Trigonal LiTlTiF6 from first principles

The starting structure is a calculated one from the Alexandria database (agm005068594).

The geometry is from r2SCAN (our DFT code, 500 eV cutoff) under symmetry constraints. Values from the hybrid HSE06 (our DFT code), PBEsol (our DFT code) and the machine-learned potential PET-OMat-S follow a separate relaxation.

Computing times, on virtual CPUs of a shared AMD EPYC server
Method | k-points | One run
r2SCAN (our DFT code) | 7×7×6 | 58 s on 1 CPU
PBEsol (our DFT code) | 7×7×6 | 33 s on 1 CPU
r2SCAN+rVV10 (our DFT code) | 7×7×6 | 40 s on 1 CPU
mTASK (VASP) | 7×7×6 | not given
RS-DDH (our DFT code) | 4×4×3 | 62 s on 1 CPU
HSE06 (our DFT code) | 7×7×6 | 2 min on 6 CPUs
HSE06 (VASP) | 6×6×6 | not given
HSE06+BSE (VASP) | 6×6×5 | not given
PET-OMat-S | n/a | under 1 s on 1 CPU
One run is the wall time to compute the 9-atom cell from scratch, at fixed geometry with those k-points, plus any analysis of its bands, orbitals and charges, which differs between methods. HSE06 (VASP) takes its exact exchange from every second k-point along each axis. One run of RS-DDH (our DFT code) leaves out the run for its permittivity. The time of a method with +BSE in its name includes its semilocal bands and screening, but not the run whose gap it borrows.

Spin-orbit coupling is left out of the properties listed below, though the crystal holds Tl.

The crystal is trigonal (P312). Its primitive cell in extended XYZ format, in Å:
9
Lattice="5.214 0 0 -2.607 4.5155 0 0 0 6.027" pbc="T T T"
Li 0 0 0
F 1.689 0.271 4.953
F 4.135 1.327 4.953
F 1.998 2.917 4.953
F 3.216 2.917 1.074
F 3.525 0.271 1.074
F 1.079 1.327 1.074
Ti 2.607 1.505 0
Tl 0 3.01 3.013

Li has 6 F at 2.02 Å; Ti has 6 F at 1.88 Å; Tl has 6 F at 2.79 Å.

At 0 K, r2SCAN finds no imaginary vibration at the zone centre.

Property | r2SCAN | HSE06 | PBEsol | PET-OMat-S
Band gap (eV) | 3.84 | 5.29 | 3.54 | n/a
Formation energy (eV/atom) | −3.240 | −3.159 | −3.003 | n/a
Volume per atom (Å³) | 15.77 | 16.41 | 15.79 | 16.62
Bulk modulus (GPa) | n/a | n/a | 29 | 26
Harmonic-mean hole mass (m_e) | 1.30 | n/a | 1.21 | n/a
Shear modulus (GPa) | n/a | n/a | 12 | 11
Debye temperature from elasticity (K) | n/a | n/a | 220 | 211

In r2SCAN the gap is nearly direct; the valence edge is mainly Tl s and F p; the conduction edge is mainly Ti d. The hybrid RS-DDH in our DFT code disagrees on the band gap, giving 6.81 eV. Excitons were added by the Bethe-Salpeter equation (HSE06+BSE, in VASP), on PBEsol bands moved rigidly to the gap of HSE06. In tests, such excitons' binding energies lay up to 35% above those of published calculations. The ions are held still. In a polar crystal their screening weakens the real binding, at times severalfold if it is well under 1 eV. The equation's k-mesh and limited bands can put its refractive index 5% off, or 10% near the absorption edge. HSE06's gap is often 1 to 3 eV too narrow in a wide-gap crystal, and about 1 eV in a thin film, which puts the excitons too low by as much, and an index up to 15% too high. In HSE06+BSE, the lowest direct exciton's binding energy is 1.94 eV, the lowest bright exciton's energy is 3.23 eV and the mean refractive index at 589 nm is 1.81. The binding energy counts from the smallest direct gap, and that exciton is dark or weak.